Relaxed structures: NbW5Mo

Biaxial strain was applied to NbW5Mo in the (010) plane. Positive strain is tensile. Indices refer to the conventional cell of the ordered crystal (Fmm2). The atoms and the rest of the lattice relaxed, so that the only stress is the imposed one.

NbW5Mo (Fmm2), -2% biaxial strain in the (010) plane, relaxed in r2SCAN:
{"group": "Fmm2", "cell": {"a": 3.114, "b": 4.573, "c": 30.933}, "sites": [["Mo", "4a", 0, 0, 0.2859], ["Nb", "4a", 0, 0, 0.5715], ["W", "4a", 0, 0, 0.145], ["W", "4a", 0, 0, 0.4275], ["W", "4a", 0, 0, 0.7154], ["W", "4a", 0, 0, 0.8566], ["W", "4a", 0, 0, 0.998]]}

NbW5Mo (Fmm2), -2% biaxial strain in the (010) plane, relaxed in PBEsol:
{"group": "Fmm2", "cell": {"a": 3.097, "b": 4.549, "c": 30.771}, "sites": [["Mo", "4a", 0, 0, 0.2859], ["Nb", "4a", 0, 0, 0.5715], ["W", "4a", 0, 0, 0.1449], ["W", "4a", 0, 0, 0.4276], ["W", "4a", 0, 0, 0.7154], ["W", "4a", 0, 0, 0.8565], ["W", "4a", 0, 0, 0.9982]]}

NbW5Mo (Fmm2), -1% biaxial strain in the (010) plane, relaxed in r2SCAN:
{"group": "Fmm2", "cell": {"a": 3.146, "b": 4.535, "c": 31.249}, "sites": [["Mo", "4a", 0, 0, 0.2859], ["Nb", "4a", 0, 0, 0.5715], ["W", "4a", 0, 0, 0.1452], ["W", "4a", 0, 0, 0.4274], ["W", "4a", 0, 0, 0.7155], ["W", "4a", 0, 0, 0.8567], ["W", "4a", 0, 0, 0.9979]]}

NbW5Mo (Fmm2), -1% biaxial strain in the (010) plane, relaxed in PBEsol:
{"group": "Fmm2", "cell": {"a": 3.129, "b": 4.511, "c": 31.085}, "sites": [["Mo", "4a", 0, 0, 0.2859], ["Nb", "4a", 0, 0, 0.5715], ["W", "4a", 0, 0, 0.145], ["W", "4a", 0, 0, 0.4275], ["W", "4a", 0, 0, 0.7155], ["W", "4a", 0, 0, 0.8566], ["W", "4a", 0, 0, 0.9981]]}

NbW5Mo (Fmm2), +1% biaxial strain in the (010) plane, relaxed in r2SCAN:
{"group": "Fmm2", "cell": {"a": 3.21, "b": 4.461, "c": 31.88}, "sites": [["Mo", "4a", 0, 0, 0.286], ["Nb", "4a", 0, 0, 0.5714], ["W", "4a", 0, 0, 0.1454], ["W", "4a", 0, 0, 0.4272], ["W", "4a", 0, 0, 0.7157], ["W", "4a", 0, 0, 0.8567], ["W", "4a", 0, 0, 0.9975]]}

NbW5Mo (Fmm2), +1% biaxial strain in the (010) plane, relaxed in PBEsol:
{"group": "Fmm2", "cell": {"a": 3.192, "b": 4.438, "c": 31.713}, "sites": [["Mo", "4a", 0, 0, 0.286], ["Nb", "4a", 0, 0, 0.5715], ["W", "4a", 0, 0, 0.1453], ["W", "4a", 0, 0, 0.4273], ["W", "4a", 0, 0, 0.7157], ["W", "4a", 0, 0, 0.8566], ["W", "4a", 0, 0, 0.9978]]}

NbW5Mo (Fmm2), +2% biaxial strain in the (010) plane, relaxed in r2SCAN:
{"group": "Fmm2", "cell": {"a": 3.241, "b": 4.424, "c": 32.195}, "sites": [["Mo", "4a", 0, 0, 0.2861], ["Nb", "4a", 0, 0, 0.5714], ["W", "4a", 0, 0, 0.1456], ["W", "4a", 0, 0, 0.4271], ["W", "4a", 0, 0, 0.7158], ["W", "4a", 0, 0, 0.8567], ["W", "4a", 0, 0, 0.9974]]}

NbW5Mo (Fmm2), +2% biaxial strain in the (010) plane, relaxed in PBEsol:
{"group": "Fmm2", "cell": {"a": 3.223, "b": 4.4, "c": 32.027}, "sites": [["Mo", "4a", 0, 0, 0.2861], ["Nb", "4a", 0, 0, 0.5714], ["W", "4a", 0, 0, 0.1454], ["W", "4a", 0, 0, 0.4272], ["W", "4a", 0, 0, 0.7158], ["W", "4a", 0, 0, 0.8566], ["W", "4a", 0, 0, 0.9976]]}

NbW5Mo (Fmm2), +2% biaxial strain in the (010) plane, other dimensions held, relaxed in r2SCAN:
{"group": "Fmm2", "cell": {"a": 3.241, "b": 4.498, "c": 32.195}, "sites": [["Mo", "4a", 0, 0, 0.2861], ["Nb", "4a", 0, 0, 0.5714], ["W", "4a", 0, 0, 0.1457], ["W", "4a", 0, 0, 0.4271], ["W", "4a", 0, 0, 0.7158], ["W", "4a", 0, 0, 0.8567], ["W", "4a", 0, 0, 0.9973]]}

NbW5Mo (Fmm2), +2% biaxial strain in the (010) plane, other dimensions held, relaxed in PBEsol:
{"group": "Fmm2", "cell": {"a": 3.223, "b": 4.474, "c": 32.027}, "sites": [["Mo", "4a", 0, 0, 0.286], ["Nb", "4a", 0, 0, 0.5714], ["W", "4a", 0, 0, 0.1455], ["W", "4a", 0, 0, 0.4272], ["W", "4a", 0, 0, 0.7157], ["W", "4a", 0, 0, 0.8566], ["W", "4a", 0, 0, 0.9975]]}
